Trigonal CuSbC2O6 from first principles

This crystal was modelled from CuBiC2O6 (R-3; itself made from FeCO3 by substitution) by replacing Bi by Sb.

Method
PBEsol: plane-wave DFT (VASP), gave the structure
PBE+U+D3: local-orbital DFT (SIESTA; U = 4.5 eV on Cu 3d), at the PBEsol geometry
SevenNet-0: machine-learned potential, relaxed for itself

Computing times, on virtual CPUs of a shared server
Method | k-points | One run
PBEsol (VASP) | 7×7×7 | not given
PBE+U+D3 (SIESTA) | 7×7×7 | 2.6 min on 4 CPUs
SevenNet-0 | n/a | under 1 s on 1 CPU
One run is the wall time to compute the 10-atom cell from scratch, at fixed geometry with those k-points, plus any analysis of its bands, orbitals and charges, which differs between methods.

A machine-learned potential finds that this structure, once disturbed, distorts and gains at least 40 meV per atom. The formation energy's elemental references include diamond-cubic C.

Structure
The crystal is trigonal (R-3). Its primitive cell in POSCAR format:
CuSbC2O6
1.0
2.4419 1.4099 5.3521
-2.4419 1.4099 5.3521
0 -2.8197 5.3521
C O Cu Sb
2 6 1 1
Direct
0.7486 0.7486 0.7486
0.2514 0.2514 0.2514
0.0039 0.7692 0.4729
0.4729 0.0039 0.7692
0.2308 0.5271 0.9961
0.7692 0.4729 0.0039
0.9961 0.2308 0.5271
0.5271 0.9961 0.2308
0 0 0
0.5 0.5 0.5

Cu has 6 O at 2.19 Å; Sb has 6 O at 2.32 Å; C has 3 O at 1.30 Å.

Properties
Band gap (eV): PBEsol gives 1.03, PBE+U+D3 gives 1.58
Formation energy (eV/atom): PBEsol gives −1.144, SevenNet-0 gives −1.147
Volume per atom (Å³): PBEsol gives 11.06, SevenNet-0 gives 11.16
Harmonic-mean hole mass (m_e): PBEsol gives 2.50, PBE+U+D3 gives 2.28

In PBEsol the gap is direct; the valence edge is mainly Cu d; the conduction edge is mainly Sb p and O p.

Stability
At 0 K, SevenNet-0 finds it unstable against strain.